Relaxed structures: Mg3Au

In Mg3Au, one Au atom in 6 was replaced by Cu or In. All runs used one cell of 24 atoms, in which the atoms and the lattice relaxed.

Mg3Au (P63cm), relaxed in r2SCAN:
{"group": "P6_3cm", "cell": {"a": 8.043, "c": 8.519}, "sites": [["Au", "6c", 0, 0.3287, 0.5704], ["Mg", "2a", 0, 0, 0.0016], ["Mg", "4b", "1/3", "2/3", 0.1163], ["Mg", "6c", 0, 0.2808, 0.2422], ["Mg", "6c", 0, 0.3746, 0.8991]]}

Mg3Au (P63cm), relaxed in PBEsol:
{"group": "P6_3cm", "cell": {"a": 8.032, "c": 8.49}, "sites": [["Au", "6c", 0, 0.3281, 0.5704], ["Mg", "2a", 0, 0, 0.0011], ["Mg", "4b", "1/3", "2/3", 0.1169], ["Mg", "6c", 0, 0.2808, 0.2423], ["Mg", "6c", 0, 0.3751, 0.8989]]}

Mg3Au (P63cm), relaxed in HSE06:
{"group": "P6_3cm", "cell": {"a": 8.072, "c": 8.554}, "sites": [["Au", "6c", 0, 0.3284, 0.5707], ["Mg", "2a", 0, 0, 0.0035], ["Mg", "4b", "1/3", "2/3", 0.1146], ["Mg", "6c", 0, 0.2827, 0.2428], ["Mg", "6c", 0, 0.3739, 0.8988]]}

Cu substituting for Au in Mg3Au (P63cm), 1 in 6, relaxed in r2SCAN:
24
Lattice="8.0169 0 0.0061 -4.0085 6.945 -0.003 0.0063 0 8.5047" pbc="T T T"
Au 5.391 0 0.593
Au 1.311 2.285 0.592
Au 5.319 4.66 0.595
Mg 4.004 2.308 1.031
Mg -0.005 4.637 1.028
Mg 2.23 0 2.084
Mg 6.905 1.917 2.072
Mg 2.897 5.028 2.069
Mg 4.988 0 3.403
Mg 1.505 2.611 3.39
Mg 5.513 4.334 3.393
Mg 0.039 0 4.297
Cu 2.63 0 4.857
Au -1.314 2.287 4.856
Au 2.694 4.658 4.859
Mg 3.992 2.279 5.228
Mg -0.016 4.666 5.225
Mg 5.766 0 6.309
Mg 1.146 1.96 6.299
Mg -2.863 4.985 6.296
Mg 3.013 0 7.623
Mg -1.49 2.602 7.654
Mg 2.518 4.343 7.657
Mg 0.018 0 8.472

Cu substituting for Au in Mg3Au (P63cm), 1 in 6, relaxed in PBEsol:
24
Lattice="8.0041 0 0.0068 -4.002 6.9363 -0.0034 0.0071 0 8.475" pbc="T T T"
Au 5.383 0 0.596
Au 1.307 2.279 0.593
Au 5.309 4.658 0.597
Mg 3.997 2.307 1.015
Mg -0.005 4.63 1.012
Mg 2.239 0 2.079
Mg 6.888 1.923 2.063
Mg 2.886 5.013 2.06
Mg 4.98 0 3.397
Mg 1.499 2.612 3.379
Mg 5.501 4.324 3.382
Mg 0.045 0 4.267
Cu 2.622 0 4.841
Au -1.308 2.279 4.835
Au 2.694 4.657 4.838
Mg 3.985 2.274 5.226
Mg -0.017 4.663 5.222
Mg 5.769 0 6.291
Mg 1.142 1.951 6.278
Mg -2.86 4.985 6.275
Mg 3.012 0 7.591
Mg -1.489 2.604 7.622
Mg 2.513 4.333 7.625
Mg 0.018 0 8.453

Cu substituting for Au in Mg3Au (P63cm), 1 in 6, relaxed in HSE06:
24
Lattice="8.0512 0 0.0042 -4.0256 6.9778 -0.0021 0.0043 0 8.5445" pbc="T T T"
Au 5.417 0 0.6
Au 1.315 2.296 0.6
Au 5.34 4.682 0.602
Mg 4.02 2.319 1.006
Mg -0.006 4.659 1.004
Mg 2.258 0 2.093
Mg 6.925 1.945 2.08
Mg 2.899 5.033 2.078
Mg 5.027 0 3.415
Mg 1.502 2.626 3.402
Mg 5.528 4.352 3.404
Mg 0.037 0 4.32
Cu 2.642 0 4.881
Au -1.319 2.294 4.877
Au 2.707 4.684 4.88
Mg 4.011 2.295 5.252
Mg -0.015 4.683 5.25
Mg 5.786 0 6.344
Mg 1.149 1.982 6.338
Mg -2.876 4.996 6.336
Mg 3.019 0 7.66
Mg -1.499 2.608 7.686
Mg 2.526 4.37 7.688
Mg 0.017 0 8.536

In substituting for Au in Mg3Au (P63cm), 1 in 6, relaxed in r2SCAN:
24
Lattice="8.1501 0 -0.008 -4.075 7.0417 0.004 -0.0084 0 8.5152" pbc="T T T"
Mg 8.133 0 0.036
Au 5.473 0 0.583
Au 1.35 2.314 0.617
Au -2.725 4.728 0.621
Mg 4.08 2.348 0.939
Mg 0.005 4.694 0.943
Mg 2.268 0 1.991
Mg -1.15 2.022 2.042
Mg 2.925 5.019 2.038
Mg 5.19 0 3.341
Mg 1.493 2.665 3.395
Mg 5.568 4.377 3.391
Mg 8.068 0 4.235
In 2.71 0 4.841
Au 6.81 2.306 4.842
Au 2.735 4.736 4.846
Mg 4.126 2.445 5.292
Mg 0.051 4.597 5.296
Mg 5.847 0 6.311
Mg 1.109 2.005 6.368
Mg 5.184 5.037 6.364
Mg 6.601 2.626 7.647
Mg 3.035 0 7.735
Mg 2.526 4.416 7.651

In substituting for Au in Mg3Au (P63cm), 1 in 6, relaxed in PBEsol:
24
Lattice="8.1324 0 -0.0073 -4.0662 7.029 0.0037 -0.0078 0 8.4941" pbc="T T T"
Mg 8.121 0 0.013
Au 5.472 0 0.576
Au 1.342 2.305 0.609
Au -2.725 4.724 0.613
Mg 4.07 2.342 0.968
Mg 0.003 4.687 0.971
Mg 2.249 0 1.991
Mg -1.139 2.004 2.039
Mg 2.927 5.025 2.035
Mg 5.168 0 3.329
Mg 1.497 2.671 3.379
Mg 5.564 4.358 3.375
Mg 8.055 0 4.229
In 2.699 0 4.833
Au 6.797 2.297 4.835
Au 2.731 4.732 4.838
Mg 4.114 2.436 5.27
Mg 0.048 4.593 5.274
Mg 5.833 0 6.293
Mg 1.108 2.009 6.349
Mg 5.174 5.02 6.345
Mg 6.579 2.622 7.631
Mg 2.513 4.407 7.635
Mg 3.039 0 7.716

In substituting for Au in Mg3Au (P63cm), 1 in 6, relaxed in HSE06:
24
Lattice="8.1834 0 -0.0089 -4.0917 7.0705 0.0045 -0.0094 0 8.5432" pbc="T T T"
Mg 8.168 0 0.043
Au 5.498 0 0.583
Au 1.354 2.319 0.615
Au -2.738 4.751 0.62
Mg 4.096 2.358 0.944
Mg 0.005 4.712 0.948
Mg 2.288 0 2.002
Mg -1.158 2.035 2.056
Mg 2.934 5.035 2.051
Mg 5.212 0 3.35
Mg 1.501 2.67 3.4
Mg 5.592 4.401 3.395
Mg 8.098 0 4.277
In 2.716 0 4.865
Au -1.345 2.314 4.874
Au 2.746 4.756 4.869
Mg 4.144 2.455 5.274
Mg 0.052 4.615 5.278
Mg 5.849 0 6.333
Mg 1.122 2.036 6.389
Mg 5.214 5.035 6.385
Mg 6.628 2.626 7.673
Mg 2.536 4.444 7.678
Mg 3.04 0 7.764
